BeHg3TeSe3 (Cm)

BeHg3TeSe3 was derived from MgCd3SSe3 (Cm; itself made from CdSe by substitution) by replacing S by Te, then replacing Cd by Hg, then replacing Mg by Be.

How was it computed?
Structure relaxed by PBEsol in the program VASP. Also run on that structure: the hybrid HSE06 (VASP). Relaxed separately: the machine-learned potential PET-OMat-S+D3(BJ).

Computing times, on virtual CPUs of a shared Intel Xeon server
Method | k-points | One run
PBEsol (VASP) | 6×4×6 | 3.8 min on 1 CPU
r2SCAN (VASP) | 6×4×6 | 6.7 min on 2 CPUs
rMS-RPBEl (VASP) | 6×4×6 | 7.2 min on 2 CPUs
HSE06 (VASP) | 3×2×3 | 2.1 min on 8 CPUs
PET-OMat-S+D3(BJ) | n/a | under 1 s on 1 CPU
One run is the wall time to compute the 8-atom cell from scratch, at fixed geometry with those k-points, plus any analysis of its bands, orbitals and charges, which differs between methods.

Spin-orbit coupling is left out of the properties listed below, though the crystal holds Hg and Te.

Where are the atoms?
The crystal is monoclinic (Cm). Its primitive cell in POSCAR format:
BeHg3TeSe3
1.0
0 4.2065 0
-3.4503 0 6.4539
7.9122 -2.1033 0.0351
Be Te Se Hg
1 1 3 3
Direct
0.5067 0.182 0.0134
0.4303 0.8017 0.8606
0.9598 0.2674 0.9195
0.1884 0.8673 0.3767
0.6656 0.3146 0.3312
0.7714 0.0938 0.5427
0.2306 0.5598 0.4611
0.9991 0.6652 0.9981

Be has 3 Se at 2.23 to 2.41 and 1 Te at 2.46 Å.

What is known of its stability?
At 0 K, PET-OMat-S+D3(BJ) finds a vibration that is very soft or unstable.

What does the calculation predict?
Property | PBEsol | HSE06 | PET-OMat-S+D3(BJ)
Band gap (eV) | 0.00 | 0.54 | n/a
Formation energy (eV/atom) | −0.229 | n/a | −0.191
Volume per atom (Å³) | 26.91 | n/a | 27.16

It has no band gap in PBEsol.